Computed properties of Cr2OSeI2 (Pmm2)

This crystal was built from Cr2OSBr2 (Pmm2; itself made from CrSBr by substitution) by replacing S by Se, then replacing Br by I.

rev-vdW-DF2: plane-wave DFT (VASP), gave the structure

Computing times, on virtual CPUs of a shared server
Method | k-points | One run
rev-vdW-DF2 (VASP) | 10×7×5 | 2.7 min on 6 CPUs
One run is the wall time to compute the 6-atom cell from scratch, at fixed geometry with those k-points, plus any analysis of its bands, orbitals and charges, which differs between methods.

A machine-learned potential finds that this structure, once disturbed, distorts and gains at least 86 meV per atom. The density of states is a broadened average over interpolated bands, and can be 20% or more from the value at the Fermi level itself. rev-vdW-DF2 often misses the gap of magnetic compounds like this one. The spins were started parallel, and another order may lie lower.

data_Cr2OSeI2
_symmetry_space_group_name_H-M 'Pmm2'
_symmetry_Int_Tables_number 25
_cell_length_a 3.516
_cell_length_b 4.781
_cell_length_c 8.468
_cell_angle_alpha 90
_cell_angle_beta 90
_cell_angle_gamma 90
loop_
_atom_site_label
_atom_site_fract_x
_atom_site_fract_y
_atom_site_fract_z
O1 0 0 0.0499
Se1 0.5 0.5 0.8986
Cr1 0.5 0 0.9311
Cr2 0 0.5 0.1033
I1 0 0 0.6749
I2 0.5 0.5 0.3423

Spin moment per atom (μB): rev-vdW-DF2 gives 1.00
Volume per atom (Å³): rev-vdW-DF2 gives 23.72
Density of states at E_F (states/eV per atom): rev-vdW-DF2 gives 0.44

It has no band gap in rev-vdW-DF2, and the states at the Fermi level are mainly Cr d.